Relaxed structures: ZnCd3S4

In ZnCd3S4, every Cd atom was replaced by Mg or Hg. Each began in the structure of ZnCd3S4, and the atoms and the lattice relaxed within its symmetry.

Mg3ZnS4 (Cm), relaxed in PBEsol (GPAW):
{"group": "Cm", "cell": {"a": 14.508, "b": 3.953, "c": 6.866, "beta": 118.19}, "sites": [["Mg", "2a", 0.0029, 0, 0.6709], ["Mg", "2a", 0.2488, 0, 0.5794], ["Mg", "2a", 0.4958, 0, 0.1615], ["S", "2a", 0.1876, 0.5, 0.3436], ["S", "2a", 0.1952, 0, 0.8714], ["S", "2a", 0.4342, 0.5, 0.271], ["S", "2a", 0.4386, 0, 0.7696], ["Zn", "2a", 0.2509, 0.5, 0.0867]]}

ZnHg3S4 (Cm), held on the lattice of ZnCd3S4, relaxed in PBEsol (GPAW):
{"group": "Cm", "cell": {"a": 14.913, "b": 4.02, "c": 6.99, "beta": 117.77}, "sites": [["Hg", "2a", 0.0095, 0.5, 0.84], ["Hg", "2a", 0.2528, 0.5, 0.4292], ["Hg", "2a", 0.4851, 0.5, 0.315], ["S", "2a", 0.0624, 0.5, 0.2347], ["S", "2a", 0.0737, 0, 0.7268], ["S", "2a", 0.2963, 0.5, 0.1143], ["S", "2a", 0.317, 0, 0.6736], ["Zn", "2a", 0.2493, 0, 0.9124]]}
